Mg2Zn4GeO8 (I4/mmm)

This crystal was modelled from Mg6GeO8 (Fm-3m) by replacing 66.7% of the Mg by Zn in an ordered pattern.

How was it computed?
VASP relaxed the cell in PBEsol, with PBE PAW potentials (O, Mg, Zn, Ge_d), a 520 eV cutoff, Gaussian smearing of 0.02 eV. That geometry also served for the hybrid HSE06 (VASP). A copy was also relaxed with the machine-learned potential MACE-MPA-0 and SCAN+rVV10 (VASP).

Computing times, on virtual CPUs of a shared AMD EPYC server
Method | k-points | One run
PBEsol (VASP) | 5×5×5 | 2.6 min on 1 CPU
SCAN+rVV10 (VASP) | 5×5×5 | 3.2 min on 12 CPUs
PBE0 (VASP) | 3×3×3 | 3.7 min on 16 CPUs
HSE06 (VASP) | 3×3×3 | 4.3 min on 16 CPUs
MACE-MPA-0 | n/a | under 1 s on 1 CPU
One run is the wall time to compute the 15-atom cell from scratch, at fixed geometry with those k-points, plus any analysis of its bands, orbitals and charges, which differs between methods.

SCAN+rVV10 is the meta-GGA SCAN with nonlocal correlation for dispersion forces. SCAN+rVV10 typically makes a semiconductor's gap 0.8 eV too narrow.

Where are the atoms?
The crystal is tetragonal, I4/mmm (No. 139), with a = 5.999 Å, c = 8.466 Å. Its sites are O 4d (0, 1/2, 1/4), 8h (0.226, 0.226, 0), 4e (0, 0, 0.226); Zn 8f (1/4, 1/4, 1/4); Mg 4c (0, 1/2, 0); Ge 2a (0, 0, 0). Mg has 6 O at 2.12 to 2.13 Å; Zn has 6 O at 2.12 to 2.13 Å; Ge has 6 O at 1.91 to 1.92 Å.

What is known of its stability?
At 0 K, PBEsol finds no imaginary vibration at the zone centre. Its PBEsol energy of mixing from Mg6GeO8 and Zn6GeO8 in the Fm-3m structure is −5 meV/atom.

What does the calculation predict?
Band gap (eV): PBEsol gives 1.59, HSE06 gives 3.53, SCAN+rVV10 gives 2.29
Formation energy (eV/atom): PBEsol gives −1.875, MACE-MPA-0 gives −1.906, SCAN+rVV10 gives −2.079
Volume per atom (Å³): PBEsol gives 10.15, MACE-MPA-0 gives 10.62, SCAN+rVV10 gives 10.00
Mean static permittivity: PBEsol gives 14.1
Bulk modulus (GPa): PBEsol gives 158, MACE-MPA-0 gives 142
Harmonic-mean electron mass (m_e): PBEsol gives 0.247
Harmonic-mean hole mass (m_e): PBEsol gives 0.83

In PBEsol the gap is direct; the valence edge is mainly O p and Zn d; the conduction edge is mainly Zn s and O s.